Relaxed structures: Sn4Ge2Se3Te3

Hydrostatic pressure was applied to Sn4Ge2Se3Te3. The atoms and the lattice relaxed at each pressure.

Sn4Ge2Se3Te3 (P2/m), at 1 GPa, relaxed in r2SCAN (VASP):
{"group": "P2/m", "cell": {"a": 7.335, "b": 4.256, "c": 10.495, "beta": 90.2}, "sites": [["Ge", "1c", 0, 0, 0.5], ["Ge", "1h", 0.5, 0.5, 0.5], ["Se", "1e", 0.5, 0.5, 0], ["Se", "2m", 0.3322, 0, 0.3556], ["Sn", "2m", 0.35, 0, 0.8318], ["Sn", "2n", 0.1838, 0.5, 0.1808], ["Te", "1a", 0, 0, 0], ["Te", "2n", 0.1667, 0.5, 0.6588]]}

Sn4Ge2Se3Te3 (P2/m), at 1 GPa, relaxed in PBEsol (VASP):
{"group": "P2/m", "cell": {"a": 7.244, "b": 4.208, "c": 10.386, "beta": 90.21}, "sites": [["Ge", "1c", 0, 0, 0.5], ["Ge", "1h", 0.5, 0.5, 0.5], ["Se", "1e", 0.5, 0.5, 0], ["Se", "2m", 0.3322, 0, 0.3573], ["Sn", "2m", 0.3518, 0, 0.8311], ["Sn", "2n", 0.1852, 0.5, 0.1808], ["Te", "1a", 0, 0, 0], ["Te", "2n", 0.1665, 0.5, 0.6585]]}

Sn4Ge2Se3Te3 (P2/m), at 2 GPa, relaxed in r2SCAN (VASP):
{"group": "P2/m", "cell": {"a": 7.285, "b": 4.233, "c": 10.438, "beta": 90.25}, "sites": [["Ge", "1c", 0, 0, 0.5], ["Ge", "1h", 0.5, 0.5, 0.5], ["Se", "1e", 0.5, 0.5, 0], ["Se", "2m", 0.3322, 0, 0.3559], ["Sn", "2m", 0.3505, 0, 0.8316], ["Sn", "2n", 0.1841, 0.5, 0.1808], ["Te", "1a", 0, 0, 0], ["Te", "2n", 0.1667, 0.5, 0.6589]]}

Sn4Ge2Se3Te3 (P2/m), at 2 GPa, relaxed in PBEsol (VASP):
{"group": "P2/m", "cell": {"a": 7.197, "b": 4.184, "c": 10.337, "beta": 90.23}, "sites": [["Ge", "1c", 0, 0, 0.5], ["Ge", "1h", 0.5, 0.5, 0.5], ["Se", "1e", 0.5, 0.5, 0], ["Se", "2m", 0.3322, 0, 0.3577], ["Sn", "2m", 0.3522, 0, 0.831], ["Sn", "2n", 0.1856, 0.5, 0.1808], ["Te", "1a", 0, 0, 0], ["Te", "2n", 0.1664, 0.5, 0.6586]]}

Sn4Ge2Se3Te3 (P2/m), at 4 GPa, relaxed in r2SCAN (VASP):
{"group": "P2/m", "cell": {"a": 7.202, "b": 4.189, "c": 10.341, "beta": 90.27}, "sites": [["Ge", "1c", 0, 0, 0.5], ["Ge", "1h", 0.5, 0.5, 0.5], ["Se", "1e", 0.5, 0.5, 0], ["Se", "2m", 0.3322, 0, 0.3566], ["Sn", "2m", 0.3512, 0, 0.8313], ["Sn", "2n", 0.1846, 0.5, 0.1808], ["Te", "1a", 0, 0, 0], ["Te", "2n", 0.1667, 0.5, 0.659]]}

Sn4Ge2Se3Te3 (P2/m), at 4 GPa, relaxed in PBEsol (VASP):
{"group": "P2/m", "cell": {"a": 7.117, "b": 4.143, "c": 10.248, "beta": 90.28}, "sites": [["Ge", "1c", 0, 0, 0.5], ["Ge", "1h", 0.5, 0.5, 0.5], ["Se", "1e", 0.5, 0.5, 0], ["Se", "2m", 0.3321, 0, 0.3584], ["Sn", "2m", 0.3529, 0, 0.8308], ["Sn", "2n", 0.1862, 0.5, 0.181], ["Te", "1a", 0, 0, 0], ["Te", "2n", 0.1664, 0.5, 0.6588]]}
